Trigonal Ba3Sr3Ge2O2 from first principles

Ba3Sr3Ge2O2 was derived from Ba3SnO (Pm-3m) by making a 1 + 1 superlattice of Ba and Sr (111) planes, then replacing Sn by Ge.

How was it computed?
r2SCAN: meta-GGA DFT (VASP), gave the structure
PBEsol: plane-wave DFT (GPAW), relaxed for itself
MACE-MPA-0: machine-learned potential, relaxed for itself

Computing times, on virtual CPUs of a shared Intel Xeon server
Method | k-points | One run
r2SCAN (VASP) | 5×5×5 | not given
PBEsol (GPAW) | 5×5×5 | 5.8 min on 2 CPUs
OFR2 (VASP) | 5×5×5 | not given
MACE-MPA-0 | n/a | under 1 s on 1 CPU
One run is the wall time to compute the 10-atom cell from scratch, at fixed geometry with those k-points, plus any analysis of its bands, orbitals and charges, which differs between methods.

A machine-learned potential finds that this structure, once disturbed, distorts and gains at least 36 meV per atom.

Where are the atoms?
The crystal is trigonal (R-3m). Its primitive cell in JSON:
{"lattice_angstrom": [[7.3586, 0.0, 0.0], [-3.6793, 6.3728, 0.0], [3.6793, -2.1243, 6.0451]], "species": ["O", "O", "Ge", "Ge", "Sr", "Sr", "Sr", "Ba", "Ba", "Ba"], "fractional": [[0.2584, 0.7416, 0.2248], [0.7416, 0.2584, 0.7752], [0.0, 0.0, 0.0], [0.5, 0.5, 0.5], [0.5, 0.5, 0.0], [0.5, 0.0, 0.0], [0.0, 0.5, 0.0], [0.0, 0.0, 0.5], [0.0, 0.5, 0.5], [0.5, 0.0, 0.5]]}

What is known of its stability?
At 0 K, PBEsol finds it unstable, with imaginary vibration at the zone centre (down to 45i cm⁻¹).

What does the calculation predict?
Method | Formation energy (eV/atom) | Volume per atom (Å³) | Bulk modulus (GPa) | Shear modulus (GPa)
r2SCAN | −1.530 | 28.35 | 46 | 34
PBEsol | −1.372 | 27.71 | 46 | 34
MACE-MPA-0 | −1.373 | 28.59 | 45 | 30

It has no band gap in r2SCAN. Local-orbital vdW-DF2 in the program SIESTA disagrees on the volume per atom, giving 30.73 Å³. Hartree-Fock in the program VASP has no result, as it failed a test of convergence.